Relaxed structures: Te

One point defect at a time was put into strained Te: Te vacancy (site 1 of 2); Te vacancy (site 2 of 2); O interstitial. The perfect cell has 24 atoms. Its lattice was held, and the atoms relaxed.

Te (C2), under -2% of biaxial strain in the (11-20) plane, relaxed in PBE+D3(BJ) (VASP):
{"group": "C2", "cell": {"a": 7.316, "b": 4.389, "c": 5.855, "beta": 90.0}, "sites": [["Te", "2a", 0, 0.7156, 0], ["Te", "4c", 0.1471, 0.1422, 0.6679]]}

A neutral Te vacancy (site 1 of 2) in Te (C2), under -2% of biaxial strain in the (11-20) plane, 24-atom cell, relaxed in PBE+D3(BJ) (VASP):
23
Lattice="-5.8554 7.3156 0 -5.8554 -7.3156 0 5.8554 0 8.7771" pbc="T T T"
Te -9.827 -1.145 0.546
Te -3.777 -0.929 0.597
Te -7.807 1.211 0.726
Te -5.979 -3.925 0.877
Te -5.795 3.609 0.936
Te -3.964 -4.806 2.711
Te -7.748 -2.59 2.815
Te -3.836 2.464 2.759
Te -2.003 -2.417 2.932
Te 0.029 -0.051 3.116
Te -5.785 -0.032 3.055
Te 1.958 -1.15 4.994
Te -3.914 -1.14 4.958
Te -1.97 -6.122 5.103
Te -1.93 1.224 5.123
Te 0.018 -3.715 5.298
Te -0.005 3.621 5.267
Te 1.917 2.516 7.137
Te -3.977 2.481 7.203
Te -1.903 -2.478 7.294
Te -2.013 5.025 7.423
Te -5.929 0.003 7.507
Te 0.067 -0.046 7.545

A neutral Te vacancy (site 2 of 2) in Te (C2), under -2% of biaxial strain in the (11-20) plane, 24-atom cell, relaxed in PBE+D3(BJ) (VASP):
23
Lattice="-5.8554 7.3156 0 -5.8554 -7.3156 0 5.8554 0 8.7771" pbc="T T T"
Te -3.925 -1.068 0.593
Te -7.786 1.068 0.593
Te -9.825 -1.048 0.729
Te -1.886 1.048 0.729
Te -5.813 -3.681 0.937
Te -5.898 3.681 0.937
Te -3.866 -4.754 2.847
Te -1.989 -2.562 2.847
Te -3.864 2.55 2.888
Te -1.991 4.766 2.888
Te -5.855 0 3.102
Te 1.796 -0.973 4.854
Te -1.796 0.973 4.854
Te -1.993 -6.271 5.036
Te -3.862 -1.045 5.036
Te -0.012 -3.624 5.331
Te 0.012 3.624 5.331
Te -3.9 2.581 7.234
Te -1.955 4.734 7.234
Te -1.977 -2.554 7.262
Te 1.977 2.554 7.262
Te 0 0 7.353
Te -5.855 0 7.534

A neutral O interstitial in Te (C2), under -2% of biaxial strain in the (11-20) plane, 24-atom cell, relaxed in PBE+D3(BJ) (VASP):
25
Lattice="-5.8554 7.3156 0 -5.8554 -7.3156 0 5.8554 0 8.7771" pbc="T T T"
Te -3.914 -1.03 0.548
Te -7.87 1.208 0.491
Te -1.928 1.1 0.611
Te -9.726 -1.059 0.687
Te -5.853 3.737 0.925
Te -5.81 -3.632 1.031
Te -1.925 -2.535 2.822
Te -6.085 0.165 2.8
Te -3.868 -4.701 2.87
Te -3.992 2.553 2.851
Te -1.944 4.75 2.867
Te -0.01 0.056 3.128
O -4.711 -1.022 3.629
Te -1.918 -6.219 4.98
Te 1.949 -1.04 5.007
Te -1.963 1.063 5.037
Te -0.027 -3.599 5.31
Te -3.669 -1.273 5.332
Te 0.038 3.664 5.381
Te -3.949 2.65 7.175
Te -1.938 4.792 7.188
Te 1.976 2.548 7.279
Te -1.857 -2.615 7.384
Te -5.791 0.005 7.541
Te 0.011 0.05 7.453
